Crystal record: Sr6CSCl6 (P4/mmm)

This crystal was modelled from Ca6CTeCl6 (P4/mmm; itself made from Ca3AsCl3 by substitution) by replacing Ca by Sr, then replacing Te by S.

How was it computed?
r2SCAN: meta-GGA DFT (VASP), gave the structure
r2SCAN0: hybrid DFT (VASP), at the r2SCAN geometry
PBEsol: plane-wave DFT (GPAW), relaxed for itself

Computing times, on virtual CPUs of a shared AMD EPYC server
Method | k-points | One run
r2SCAN (VASP) | 4×4×2 | not given
PBEsol (GPAW) | 4×4×2 | 4.1 min on 2 CPUs
r2SCAN0 (VASP) | 2×2×1 | not given
One run is the wall time to compute the 14-atom cell from scratch, at fixed geometry with those k-points, plus any analysis of its bands, orbitals and charges, which differs between methods.

The formation energy's elemental references include diamond-cubic C and the S8 molecule. r2SCAN0 is a global hybrid on r2SCAN. r2SCAN0 typically makes a semiconductor's gap 0.7 eV too wide.

Where are the atoms?
{"space_group": "P4/mmm (No. 123)", "abc_angstrom": [5.88, 5.88, 11.873], "angles": [90, 90, 90], "sites": [["C", "1b", 0, 0, 0.5], ["Cl", "4i", 0, 0.5, 0.2436], ["Cl", "1c", 0.5, 0.5, 0], ["Cl", "1d", 0.5, 0.5, 0.5], ["Sr", "2g", 0, 0, 0.2804], ["Sr", "2f", 0, 0.5, 0], ["Sr", "2e", 0, 0.5, 0.5], ["S", "1a", 0, 0, 0]]}

What does the calculation predict?
Property | Method and value
Band gap (eV) | r2SCAN gives 0.00, r2SCAN0 gives 0.57, PBEsol gives 0.00
Formation energy (eV/atom) | r2SCAN gives −2.097, PBEsol gives −1.861
Volume per atom (Å³) | r2SCAN gives 29.32, PBEsol gives 28.27
Bulk modulus (GPa) | r2SCAN gives 37, PBEsol gives 39
Shear modulus (GPa) | r2SCAN gives 23, PBEsol gives 22

It has no band gap in r2SCAN. mBJ in the program VASP has no result, as it failed a test of convergence.

What is known of its stability?
At 0 K, the machine-learned potential SevenNet-0 finds no imaginary vibration in a supercell of 56 atoms.